SnTiO2 (P-6)

This crystal was modelled from HfTiO2 (P-6; itself made from TiO by substitution) by replacing Hf by Sn.

Quantum ESPRESSO relaxed the cell in PBE, with GBRV 1.5 ultrasoft PBE pseudopotentials, cutoffs of 60 Ry for the orbitals and 480 Ry for the density, and Gaussian smearing of 0.1 eV. A copy was also relaxed with the machine-learned potential SevenNet-l3i5.

Computing times, on virtual CPUs of a shared server
Method | k-points | One run
PBE (Quantum ESPRESSO) | 7×7×5 | 2.1 min on 8 CPUs
TPSS (VASP) | 7×7×5 | not given
SevenNet-l3i5 | n/a | under 1 s on 1 CPU
One run is the wall time to compute the 12-atom cell from scratch, at fixed geometry with those k-points, plus any analysis of its bands, orbitals and charges, which differs between methods.

An atom moved by 0.9 Å as the cell relaxed, so its bonds may not be those that it was built with. The cell's proportions changed by 24% as it relaxed. A machine-learned potential finds that this structure, once disturbed, distorts and gains at least 109 meV per atom. The density of states is a broadened average over interpolated bands, and can be 20% or more from the value at the Fermi level itself.

The crystal is hexagonal (P-6). Its primitive cell in POSCAR format:
SnTiO2
1.0
5.9635 0 0
-2.9817 5.1645 0
0 0 5.7102
O Ti Sn
6 3 3
Direct
0.6289 0.7708 0
0.2292 0.858 0
0.142 0.3711 0
0.5746 0.6706 0.5
0.3294 0.904 0.5
0.096 0.4254 0.5
0.3333 0.6667 0.2581
0 0 0
0.3333 0.6667 0.7419
0.6667 0.3333 0.2548
0.6667 0.3333 0.7452
0 0 0.5

Method | Formation energy (eV/atom) | Volume per atom (Å³) | Density of states within 0.4 eV of E_F (states/eV per atom)
PBE | −1.723 | 14.66 | 0.48
SevenNet-l3i5 | −1.770 | 14.61 | n/a

It has no band gap in PBE.

At 0 K, SevenNet-l3i5 finds it unstable, with imaginary vibration at the zone centre (down to 83i cm⁻¹).